Relaxed structures: InGaAl2O6

In InGaAl2O6, every Ga atom was replaced by Sc or Y. Each began in the structure of InGaAl2O6, and the atoms and the lattice relaxed within its symmetry.

InGaAl2O6 (Cm), relaxed in r2SCAN (our DFT code):
{"group": "Cm", "cell": {"a": 11.684, "b": 3.01, "c": 6.149, "beta": 105.5}, "sites": [["Al", "2a", 0.1599, 0.5, 0.3374], ["Al", "2a", 0.3399, 0, 0.6754], ["Ga", "2a", 0.1033, 0, 0.8114], ["In", "2a", 0.3851, 0.5, 0.1837], ["O", "2a", 0.0045, 0.5, 0.2411], ["O", "2a", 0.0071, 0.5, 0.758], ["O", "2a", 0.1681, 0, 0.5527], ["O", "2a", 0.185, 0, 0.127], ["O", "2a", 0.3214, 0.5, 0.8486], ["O", "2a", 0.3256, 0.5, 0.4647]]}

InGaAl2O6 (Cm), relaxed in PBEsol (our DFT code):
{"group": "Cm", "cell": {"a": 11.63, "b": 3.015, "c": 6.167, "beta": 105.34}, "sites": [["Al", "2a", 0.1598, 0.5, 0.3251], ["Al", "2a", 0.3401, 0, 0.6617], ["Ga", "2a", 0.3948, 0.5, 0.1864], ["In", "2a", 0.1161, 0, 0.8185], ["O", "2a", 0.1729, 0, 0.5336], ["O", "2a", 0.182, 0, 0.153], ["O", "2a", 0.313, 0.5, 0.8709], ["O", "2a", 0.3328, 0.5, 0.4495], ["O", "2a", 0.492, 0, 0.2388], ["O", "2a", 0.4963, 0, 0.7625]]}

InGaAl2O6 (Cm), relaxed in WC (SIESTA):
{"group": "Cm", "cell": {"a": 11.323, "b": 3.022, "c": 6.306, "beta": 105.13}, "sites": [["Al", "2a", 0.1595, 0.5, 0.3273], ["Al", "2a", 0.3404, 0, 0.6532], ["Ga", "2a", 0.3871, 0.5, 0.1775], ["In", "2a", 0.1223, 0, 0.825], ["O", "2a", 0.1674, 0, 0.5251], ["O", "2a", 0.1955, 0, 0.1585], ["O", "2a", 0.3032, 0.5, 0.8625], ["O", "2a", 0.3378, 0.5, 0.4582], ["O", "2a", 0.4889, 0, 0.2282], ["O", "2a", 0.4979, 0, 0.7846]]}

ScInAl2O6 (Cm), unstable to distortion according to a learned potential, relaxed in r2SCAN (our DFT code):
{"group": "Cm", "cell": {"a": 11.059, "b": 3.019, "c": 6.59, "beta": 104.93}, "sites": [["Al", "2a", 0.1604, 0.5, 0.3443], ["Al", "2a", 0.3389, 0, 0.6506], ["In", "2a", 0.127, 0, 0.8284], ["O", "2a", 0.1624, 0, 0.52], ["O", "2a", 0.2109, 0, 0.1605], ["O", "2a", 0.293, 0.5, 0.8449], ["O", "2a", 0.3382, 0.5, 0.4738], ["O", "2a", 0.4949, 0, 0.2192], ["O", "2a", 0.4993, 0, 0.7834], ["Sc", "2a", 0.375, 0.5, 0.1749]]}

ScInAl2O6 (Cm), unstable to distortion according to a learned potential, relaxed in PBEsol (our DFT code):
{"group": "Cm", "cell": {"a": 11.073, "b": 3.019, "c": 6.575, "beta": 104.86}, "sites": [["Al", "2a", 0.1603, 0.5, 0.3428], ["Al", "2a", 0.3387, 0, 0.6514], ["In", "2a", 0.1267, 0, 0.8284], ["O", "2a", 0.162, 0, 0.5198], ["O", "2a", 0.2112, 0, 0.1606], ["O", "2a", 0.2937, 0.5, 0.8453], ["O", "2a", 0.3386, 0.5, 0.4728], ["O", "2a", 0.4941, 0, 0.2186], ["O", "2a", 0.4993, 0, 0.7854], ["Sc", "2a", 0.3753, 0.5, 0.1749]]}

ScInAl2O6 (Cm), unstable to distortion according to a learned potential, relaxed in WC (SIESTA):
{"group": "Cm", "cell": {"a": 11.114, "b": 3.033, "c": 6.571, "beta": 104.58}, "sites": [["Al", "2a", 0.1611, 0.5, 0.3414], ["Al", "2a", 0.338, 0, 0.6508], ["In", "2a", 0.125, 0, 0.8288], ["O", "2a", 0.1616, 0, 0.5189], ["O", "2a", 0.2126, 0, 0.1612], ["O", "2a", 0.2929, 0.5, 0.8446], ["O", "2a", 0.3397, 0.5, 0.4719], ["O", "2a", 0.4947, 0, 0.2177], ["O", "2a", 0.4973, 0, 0.7917], ["Sc", "2a", 0.3771, 0.5, 0.1731]]}

YInAl2O6 (Cm), unstable to distortion according to a learned potential, relaxed in r2SCAN (our DFT code):
{"group": "Cm", "cell": {"a": 11.235, "b": 3.092, "c": 6.692, "beta": 103.8}, "sites": [["Al", "2a", 0.1647, 0.5, 0.3543], ["Al", "2a", 0.3354, 0, 0.6483], ["In", "2a", 0.1223, 0, 0.8294], ["O", "2a", 0.0091, 0.5, 0.2267], ["O", "2a", 0.1637, 0, 0.5238], ["O", "2a", 0.2108, 0, 0.1589], ["O", "2a", 0.284, 0.5, 0.8312], ["O", "2a", 0.3364, 0.5, 0.478], ["O", "2a", 0.4944, 0, 0.7851], ["Y", "2a", 0.379, 0.5, 0.1645]]}

YInAl2O6 (Cm), unstable to distortion according to a learned potential, relaxed in PBEsol (our DFT code):
{"group": "Cm", "cell": {"a": 11.24, "b": 3.092, "c": 6.673, "beta": 103.73}, "sites": [["Al", "2a", 0.1646, 0.5, 0.353], ["Al", "2a", 0.3352, 0, 0.6492], ["In", "2a", 0.1221, 0, 0.8299], ["O", "2a", 0.0082, 0.5, 0.2253], ["O", "2a", 0.1632, 0, 0.5238], ["O", "2a", 0.2113, 0, 0.1593], ["O", "2a", 0.285, 0.5, 0.8316], ["O", "2a", 0.3367, 0.5, 0.477], ["O", "2a", 0.4947, 0, 0.7863], ["Y", "2a", 0.3791, 0.5, 0.1646]]}

YInAl2O6 (Cm), unstable to distortion according to a learned potential, relaxed in WC (SIESTA):
{"group": "Cm", "cell": {"a": 11.236, "b": 3.098, "c": 6.653, "beta": 102.48}, "sites": [["Al", "2a", 0.166, 0.5, 0.3518], ["Al", "2a", 0.3343, 0, 0.6461], ["In", "2a", 0.1202, 0, 0.8325], ["O", "2a", 0.0098, 0.5, 0.2274], ["O", "2a", 0.1628, 0, 0.5237], ["O", "2a", 0.2133, 0, 0.1606], ["O", "2a", 0.2822, 0.5, 0.8292], ["O", "2a", 0.3388, 0.5, 0.4739], ["O", "2a", 0.4903, 0, 0.7973], ["Y", "2a", 0.3821, 0.5, 0.1576]]}

ScInAl2O6 (Cm), held on the lattice of InGaAl2O6, relaxed in r2SCAN (our DFT code) (doubtful: two programs disagree under PBEsol):
{"group": "Cm", "cell": {"a": 11.746, "b": 3.011, "c": 6.127, "beta": 105.46}, "sites": [["Al", "2a", 0.1638, 0.5, 0.3329], ["Al", "2a", 0.3365, 0, 0.668], ["In", "2a", 0.3871, 0.5, 0.1833], ["O", "2a", 0.0063, 0.5, 0.2325], ["O", "2a", 0.1688, 0, 0.5322], ["O", "2a", 0.1955, 0, 0.1461], ["O", "2a", 0.2995, 0.5, 0.8483], ["O", "2a", 0.3318, 0.5, 0.4729], ["O", "2a", 0.499, 0, 0.7693], ["Sc", "2a", 0.1117, 0, 0.8146]]}

ScInAl2O6 (Cm), held on the lattice of InGaAl2O6, relaxed in PBEsol (our DFT code) (doubtful: two programs disagree under PBEsol):
{"group": "Cm", "cell": {"a": 11.63, "b": 3.015, "c": 6.167, "beta": 105.34}, "sites": [["Al", "2a", 0.1628, 0.5, 0.3324], ["Al", "2a", 0.3364, 0, 0.6657], ["In", "2a", 0.1155, 0, 0.8191], ["O", "2a", 0.1666, 0, 0.5245], ["O", "2a", 0.204, 0, 0.1537], ["O", "2a", 0.3017, 0.5, 0.8521], ["O", "2a", 0.333, 0.5, 0.4692], ["O", "2a", 0.4951, 0, 0.7729], ["O", "2a", 0.499, 0, 0.2273], ["Sc", "2a", 0.386, 0.5, 0.1831]]}

ScInAl2O6 (Cm), held on the lattice of InGaAl2O6, relaxed in WC (SIESTA):
{"group": "Cm", "cell": {"a": 11.323, "b": 3.023, "c": 6.306, "beta": 105.14}, "sites": [["Al", "2a", 0.1624, 0.5, 0.3346], ["Al", "2a", 0.3366, 0, 0.6589], ["In", "2a", 0.1199, 0, 0.8232], ["O", "2a", 0.163, 0, 0.5188], ["O", "2a", 0.2111, 0, 0.1582], ["O", "2a", 0.2949, 0.5, 0.8465], ["O", "2a", 0.3378, 0.5, 0.4722], ["O", "2a", 0.4959, 0, 0.7896], ["O", "2a", 0.4968, 0, 0.2209], ["Sc", "2a", 0.3817, 0.5, 0.1771]]}
